Relaxed structures: CdMn2ZnTe4

Biaxial strain was applied to CdMn2ZnTe4 in the (001) plane. Positive strain is tensile. Indices refer to the conventional cell of the ordered crystal (Cm). The atoms and the rest of the lattice relaxed, so that the only stress is the imposed one.

CdMn2ZnTe4 (Cm), -2% biaxial strain in the (001) plane, spin-polarized, relaxed in PBEsol (Quantum ESPRESSO):
{"group": "Cm", "cell": {"a": 14.311, "b": 4.346, "c": 7.865, "beta": 98.7}, "sites": [["Cd", "2a", 0, 0.5, 0.5029], ["Mn", "2a", 0.2455, 0.5, 0.2459], ["Mn", "2a", 0.2504, 0, 0.7564], ["Te", "2a", 0.1843, 0, 0.0594], ["Te", "2a", 0.1977, 0.5, 0.5641], ["Te", "2a", 0.4338, 0.5, 0.2951], ["Te", "2a", 0.4391, 0, 0.8262], ["Zn", "2a", 0.4993, 0.5, 0]]}

CdMn2ZnTe4 (Cm), -1% biaxial strain in the (001) plane, spin-polarized, relaxed in PBEsol (Quantum ESPRESSO):
{"group": "Cm", "cell": {"a": 14.457, "b": 4.39, "c": 7.795, "beta": 99.3}, "sites": [["Cd", "2a", 0.0003, 0.5, 0.5025], ["Mn", "2a", 0.2462, 0.5, 0.245], ["Mn", "2a", 0.251, 0, 0.7559], ["Te", "2a", 0.1836, 0, 0.0598], ["Te", "2a", 0.197, 0.5, 0.5646], ["Te", "2a", 0.4335, 0.5, 0.2957], ["Te", "2a", 0.4389, 0, 0.8268], ["Zn", "2a", 0.4996, 0.5, 0.9997]]}

CdMn2ZnTe4 (Cm), +1% biaxial strain in the (001) plane, spin-polarized, relaxed in PBEsol (Quantum ESPRESSO):
{"group": "Cm", "cell": {"a": 14.749, "b": 4.479, "c": 7.642, "beta": 100.68}, "sites": [["Cd", "2a", 0.4987, 0, 0.4986], ["Mn", "2a", 0.2479, 0.5, 0.2446], ["Mn", "2a", 0.2528, 0, 0.7568], ["Te", "2a", 0.0616, 0.5, 0.1726], ["Te", "2a", 0.0671, 0, 0.7034], ["Te", "2a", 0.3041, 0, 0.4341], ["Te", "2a", 0.3176, 0.5, 0.9393], ["Zn", "2a", 0.0001, 0, 0.0007]]}

CdMn2ZnTe4 (Cm), +2% biaxial strain in the (001) plane, spin-polarized, relaxed in PBEsol (Quantum ESPRESSO):
{"group": "Cm", "cell": {"a": 14.896, "b": 4.523, "c": 7.564, "beta": 101.46}, "sites": [["Cd", "2a", 0.4983, 0, 0.4992], ["Mn", "2a", 0.2475, 0.5, 0.2447], ["Mn", "2a", 0.2524, 0, 0.7576], ["Te", "2a", 0.0618, 0.5, 0.1724], ["Te", "2a", 0.0675, 0, 0.7032], ["Te", "2a", 0.3046, 0, 0.4333], ["Te", "2a", 0.3181, 0.5, 0.9388], ["Zn", "2a", 0.5, 0.5, 0.0009]]}

CdMn2ZnTe4 (Cm), +2% biaxial strain in the (001) plane, other dimensions held, spin-polarized, relaxed in PBEsol (Quantum ESPRESSO):
{"group": "Cm", "cell": {"a": 14.895, "b": 4.523, "c": 7.717, "beta": 100.19}, "sites": [["Cd", "2a", 0.4988, 0, 0.4991], ["Mn", "2a", 0.2477, 0.5, 0.2454], ["Mn", "2a", 0.2528, 0, 0.757], ["Te", "2a", 0.0616, 0.5, 0.1722], ["Te", "2a", 0.0671, 0, 0.7027], ["Te", "2a", 0.3045, 0, 0.434], ["Te", "2a", 0.3175, 0.5, 0.9392], ["Zn", "2a", 0.5, 0.5, 0.0004]]}
